Relaxed structures: CuZnBi

In a sheet of CuZnBi, one Bi atom in 8 was replaced by Ge, Se or Sn. All runs used one cell of 24 atoms, in which the atoms and the in-plane lattice relaxed.

A sheet of CuZnBi, relaxed in r2SCAN:
24
Lattice="6.4537 3.898 0 -6.4537 3.898 0 0 0 19.6094" pbc="T T F"
Bi -1.613 0.975 6.603
Bi 1.613 0.975 6.603
Bi -1.613 4.873 6.603
Bi 1.613 4.873 6.603
Zn -4.84 2.924 8.715
Zn -1.613 2.924 8.715
Zn 1.613 2.924 8.715
Zn 4.84 2.924 8.715
Cu 0 0.975 8.938
Cu -3.227 4.873 8.938
Cu 0 4.873 8.938
Cu 3.227 4.873 8.938
Cu -3.227 2.924 10.672
Cu 0 2.924 10.672
Cu 3.227 2.924 10.672
Cu 0 6.822 10.672
Zn -1.613 0.975 10.894
Zn 1.613 0.975 10.894
Zn -1.613 4.873 10.894
Zn 1.613 4.873 10.894
Bi -4.84 2.924 13.007
Bi -1.613 2.924 13.007
Bi 1.613 2.924 13.007
Bi 4.84 2.924 13.007

A sheet of CuZnBi, relaxed in PBEsol:
24
Lattice="6.4017 3.8667 0 -6.4017 3.8667 0 0 0 19.6094" pbc="T T F"
Bi -1.6 0.967 6.604
Bi 1.6 0.967 6.604
Bi -1.6 4.833 6.604
Bi 1.6 4.833 6.604
Zn -4.801 2.9 8.71
Zn -1.6 2.9 8.71
Zn 1.6 2.9 8.71
Zn 4.801 2.9 8.71
Cu 0 0.967 8.939
Cu -3.201 4.833 8.939
Cu 0 4.833 8.939
Cu 3.201 4.833 8.939
Cu -3.201 2.9 10.671
Cu 0 2.9 10.671
Cu 3.201 2.9 10.671
Cu 0 6.767 10.671
Zn -1.6 0.967 10.9
Zn 1.6 0.967 10.9
Zn -1.6 4.833 10.9
Zn 1.6 4.833 10.9
Bi -4.801 2.9 13.006
Bi -1.6 2.9 13.006
Bi 1.6 2.9 13.006
Bi 4.801 2.9 13.006

A sheet of CuZnBi, relaxed in r2SCAN+SOC:
24
Lattice="6.4806 3.9171 0 -6.4806 3.9171 0 0 0 19.6094" pbc="T T F"
Bi -1.62 0.979 6.602
Bi 1.62 0.979 6.602
Bi -1.62 4.896 6.602
Bi 1.62 4.896 6.602
Zn -4.86 2.938 8.72
Zn -1.62 2.938 8.72
Zn 1.62 2.938 8.72
Zn 4.86 2.938 8.72
Cu 0 0.979 8.946
Cu -3.24 4.896 8.946
Cu 0 4.896 8.946
Cu 3.24 4.896 8.946
Cu -3.24 2.938 10.663
Cu 0 2.938 10.663
Cu 3.24 2.938 10.663
Cu 0 6.855 10.663
Zn -1.62 0.979 10.889
Zn 1.62 0.979 10.889
Zn -1.62 4.896 10.889
Zn 1.62 4.896 10.889
Bi -4.86 2.938 13.007
Bi -1.62 2.938 13.007
Bi 1.62 2.938 13.007
Bi 4.86 2.938 13.007

Ge substituting for Bi in a sheet of CuZnBi, 1 in 8, relaxed in r2SCAN:
24
Lattice="6.37 3.8538 0 -6.37 3.8538 0 0 0 19.6094" pbc="T T F"
Bi 1.593 4.817 6.547
Bi -1.447 0.963 6.568
Bi -1.738 4.817 6.568
Ge 1.593 0.963 6.792
Zn 1.593 2.896 8.621
Zn 1.593 6.739 8.621
Zn -1.593 2.89 8.716
Zn 4.778 2.89 8.716
Cu 0.063 0.963 8.93
Cu -3.248 4.817 8.93
Cu -0.008 4.817 8.903
Cu 3.193 4.817 8.903
Cu -3.204 2.889 10.678
Cu 0.019 2.892 10.678
Cu 3.166 2.892 10.678
Cu 0.019 6.743 10.678
Zn 1.593 4.817 10.845
Zn -1.579 0.963 10.874
Zn -1.606 4.817 10.874
Zn 1.593 0.963 10.955
Bi -1.593 2.89 13.051
Bi 4.778 2.89 13.051
Bi 1.593 2.982 13.068
Bi 1.593 6.653 13.068

Ge substituting for Bi in a sheet of CuZnBi, 1 in 8, relaxed in PBEsol:
24
Lattice="6.3102 3.8294 0 -6.3102 3.8294 0 0 0 19.6094" pbc="T T F"
Bi 1.578 4.787 6.548
Bi -1.435 0.957 6.571
Bi -1.72 4.787 6.571
Ge 1.578 0.957 6.779
Zn 1.578 2.875 8.614
Zn 1.578 6.698 8.614
Zn -1.578 2.872 8.708
Zn 4.733 2.872 8.708
Cu 0.059 0.957 8.933
Cu -3.215 4.787 8.933
Cu -0.003 4.787 8.908
Cu 3.158 4.787 8.908
Cu -3.174 2.871 10.675
Cu 0.019 2.873 10.675
Cu 3.136 2.873 10.675
Cu 0.019 6.7 10.675
Zn -1.566 0.957 10.881
Zn -1.589 4.787 10.881
Zn 1.578 4.787 10.864
Zn 1.578 0.957 10.962
Bi -1.578 2.872 13.047
Bi 4.733 2.872 13.047
Bi 1.578 2.948 13.068
Bi 1.578 6.625 13.068

Se substituting for Bi in a sheet of CuZnBi, 1 in 8, relaxed in r2SCAN:
24
Lattice="6.4106 3.9251 0 -6.4106 3.9251 0 0 0 19.6094" pbc="T T F"
Bi -1.601 0.981 6.597
Bi -1.605 4.906 6.597
Bi 1.603 4.906 6.587
Se 1.603 0.981 7.026
Zn -4.808 2.945 8.624
Zn 1.603 2.942 8.624
Zn -1.603 2.944 8.692
Zn 4.808 2.944 8.692
Cu -0.063 0.981 8.942
Cu -3.142 4.906 8.942
Cu 0.026 4.906 8.928
Cu 3.179 4.906 8.928
Cu 0.023 2.933 10.637
Cu 3.182 2.933 10.637
Cu -3.229 2.954 10.637
Cu 0.023 6.88 10.637
Zn 1.603 0.981 10.872
Zn -1.567 4.906 10.907
Zn 1.603 4.906 10.92
Zn 4.772 4.906 10.907
Bi -1.603 2.944 12.986
Bi 1.603 2.901 13.003
Bi 4.808 2.944 12.986
Bi -4.808 2.987 13.003

Se substituting for Bi in a sheet of CuZnBi, 1 in 8, relaxed in PBEsol:
24
Lattice="6.3373 3.8991 0 -6.3373 3.8991 0 0 0 19.6094" pbc="T T F"
Bi -1.561 0.975 6.598
Bi -1.608 4.874 6.598
Bi 1.584 4.874 6.589
Se 1.584 0.975 7.008
Zn -4.753 2.926 8.62
Zn 1.584 2.923 8.62
Zn -1.584 2.924 8.685
Zn 4.753 2.924 8.685
Cu -0.053 0.975 8.943
Cu -3.116 4.874 8.943
Cu 0.022 4.874 8.93
Cu 3.146 4.874 8.93
Cu -3.19 2.933 10.635
Cu 0.021 2.916 10.635
Cu 3.148 2.916 10.635
Cu 0.021 6.832 10.635
Zn 1.584 0.975 10.878
Zn -1.553 4.874 10.915
Zn 1.584 4.874 10.93
Zn 4.722 4.874 10.915
Bi -1.584 2.924 12.989
Bi 1.584 2.874 13.002
Bi 4.753 2.924 12.989
Bi -4.753 2.974 13.002

Sn substituting for Bi in a sheet of CuZnBi, 1 in 8, relaxed in r2SCAN:
24
Lattice="6.4909 3.8182 0 -6.4909 3.8182 0 0 0 19.6094" pbc="T T F"
Bi -1.563 0.955 6.582
Sn 1.623 0.955 6.559
Bi -1.682 4.773 6.582
Bi 1.623 4.773 6.571
Zn -4.868 2.866 8.697
Zn -1.623 2.864 8.748
Zn 1.623 2.861 8.697
Zn 4.868 2.864 8.748
Cu 0.031 0.955 8.915
Cu -3.276 4.773 8.915
Cu 0 4.773 8.924
Cu 3.245 4.773 8.924
Cu -3.253 2.864 10.696
Cu 0.007 2.864 10.696
Cu 3.238 2.864 10.696
Cu 0.007 6.682 10.696
Zn -1.614 0.955 10.869
Zn 1.623 0.955 10.885
Zn -1.631 4.773 10.869
Zn 1.623 4.773 10.866
Bi -1.623 2.864 13.043
Bi 1.623 2.885 13.047
Bi 4.868 2.864 13.043
Bi 1.623 6.66 13.047

Sn substituting for Bi in a sheet of CuZnBi, 1 in 8, relaxed in PBEsol:
24
Lattice="6.4316 3.7934 0 -6.4316 3.7934 0 0 0 19.6094" pbc="T T F"
Bi -1.551 0.948 6.585
Sn 1.608 0.948 6.561
Bi -1.665 4.742 6.585
Bi 1.608 4.742 6.573
Zn -4.824 2.85 8.689
Zn -1.608 2.845 8.743
Zn 1.608 2.84 8.689
Zn 4.824 2.845 8.743
Cu 0.028 0.948 8.919
Cu -3.243 4.742 8.919
Cu 0.004 4.742 8.926
Cu 3.212 4.742 8.926
Cu -3.224 2.845 10.693
Cu 0.008 2.845 10.693
Cu 3.208 2.845 10.693
Cu 0.008 6.638 10.693
Zn -1.601 0.948 10.874
Zn 1.608 0.948 10.889
Zn -1.615 4.742 10.874
Zn 1.608 4.742 10.877
Bi -1.608 2.845 13.039
Bi 4.824 2.845 13.039
Bi 1.608 2.86 13.045
Bi 1.608 6.624 13.045

Sn substituting for Bi in a sheet of CuZnBi, 1 in 8, relaxed in r2SCAN+SOC:
24
Lattice="6.4529 3.8845 0 -6.4529 3.8845 0 0 0 19.6094" pbc="T T F"
Bi -1.543 0.971 6.584
Sn 1.613 0.971 6.596
Bi -1.683 4.856 6.584
Bi 1.613 4.856 6.578
Zn -1.613 2.913 8.727
Zn 1.613 2.915 8.694
Zn 4.84 2.913 8.727
Zn 1.613 6.797 8.694
Cu 0.037 0.971 8.93
Cu -3.263 4.856 8.93
Cu -0.003 4.856 8.942
Cu 3.23 4.856 8.942
Cu -3.231 2.911 10.675
Cu 0.004 2.916 10.675
Cu 3.222 2.916 10.675
Cu 0.004 6.795 10.675
Zn -1.599 0.971 10.879
Zn 1.613 0.971 10.9
Zn -1.628 4.856 10.879
Zn 1.613 4.856 10.885
Bi -1.613 2.913 13.034
Bi 1.613 2.92 13.036
Bi 4.84 2.913 13.034
Bi 1.613 6.792 13.036
